Relaxed structures: Sn3N4

In Sn3N4, every Sn atom was replaced by Ge, Zr or Hf. Each began in the structure of Sn3N4, and the atoms and the lattice relaxed within its symmetry.

Sn3N4 (Fd-3m), relaxed in LDA (GPAW):
{"group": "Fd-3m", "origin": 2, "cell": {"a": 8.942}, "sites": [["N", "32e", 0.0088, 0.0088, 0.7412], ["Sn", "8a", 0.125, 0.125, 0.125], ["Sn", "16d", 0, 0, 0.5]]}

Sn3N4 (Fd-3m), relaxed in TPSS (VASP):
{"group": "Fd-3m", "origin": 2, "cell": {"a": 9.102}, "sites": [["N", "32e", 0.0091, 0.0091, 0.7409], ["Sn", "8a", 0.125, 0.125, 0.125], ["Sn", "16d", 0, 0, 0.5]]}

Sn3N4 (Fd-3m), relaxed in optB88-vdW (CP2K):
{"group": "Fd-3m", "origin": 2, "cell": {"a": 9.208}, "sites": [["N", "32e", 0.0094, 0.0094, 0.7406], ["Sn", "8a", 0.125, 0.125, 0.125], ["Sn", "16d", 0, 0, 0.5]]}

Ge3N4 (Fd-3m), relaxed in LDA (GPAW):
{"group": "Fd-3m", "origin": 2, "cell": {"a": 8.184}, "sites": [["Ge", "8a", 0.125, 0.125, 0.125], ["Ge", "16d", 0, 0, 0.5], ["N", "32e", 0.0082, 0.0082, 0.7418]]}

Ge3N4 (Fd-3m), relaxed in TPSS (VASP):
{"group": "Fd-3m", "origin": 2, "cell": {"a": 8.335}, "sites": [["Ge", "8a", 0.125, 0.125, 0.125], ["Ge", "16d", 0, 0, 0.5], ["N", "32e", 0.0084, 0.0084, 0.7416]]}

Zr3N4 (Fd-3m), relaxed in LDA (GPAW):
{"group": "Fd-3m", "origin": 2, "cell": {"a": 8.993}, "sites": [["N", "32e", 0.0079, 0.0079, 0.7421], ["Zr", "8a", 0.125, 0.125, 0.125], ["Zr", "16d", 0, 0, 0.5]]}

Zr3N4 (Fd-3m), relaxed in TPSS (VASP):
{"group": "Fd-3m", "origin": 2, "cell": {"a": 9.158}, "sites": [["N", "32e", 0.0079, 0.0079, 0.7421], ["Zr", "8a", 0.125, 0.125, 0.125], ["Zr", "16d", 0, 0, 0.5]]}

Hf3N4 (Fd-3m), relaxed in LDA (GPAW) (doubtful):
{"group": "Fd-3m", "origin": 2, "cell": {"a": 8.937}, "sites": [["Hf", "8a", 0.125, 0.125, 0.125], ["Hf", "16d", 0, 0, 0.5], ["N", "32e", 0.0078, 0.0078, 0.7422]]}

Hf3N4 (Fd-3m), relaxed in TPSS (VASP):
{"group": "Fd-3m", "origin": 2, "cell": {"a": 9.055}, "sites": [["Hf", "8a", 0.125, 0.125, 0.125], ["Hf", "16d", 0, 0, 0.5], ["N", "32e", 0.0078, 0.0078, 0.7422]]}

Hf3N4 (Fd-3m), relaxed in optB88-vdW (CP2K):
{"group": "Fd-3m", "origin": 2, "cell": {"a": 9.019}, "sites": [["Hf", "8a", 0.125, 0.125, 0.125], ["Hf", "16d", 0, 0, 0.5], ["N", "32e", 0.008, 0.008, 0.742]]}

Zr3N4 (Fd-3m), held on the lattice of Sn3N4, relaxed in LDA (GPAW):
{"group": "Fd-3m", "origin": 2, "cell": {"a": 8.944}, "sites": [["N", "32e", 0.0079, 0.0079, 0.7421], ["Zr", "8a", 0.125, 0.125, 0.125], ["Zr", "16d", 0, 0, 0.5]]}

Zr3N4 (Fd-3m), held on the lattice of Sn3N4, relaxed in TPSS (VASP):
{"group": "Fd-3m", "origin": 2, "cell": {"a": 9.103}, "sites": [["N", "32e", 0.0078, 0.0078, 0.7422], ["Zr", "8a", 0.125, 0.125, 0.125], ["Zr", "16d", 0, 0, 0.5]]}
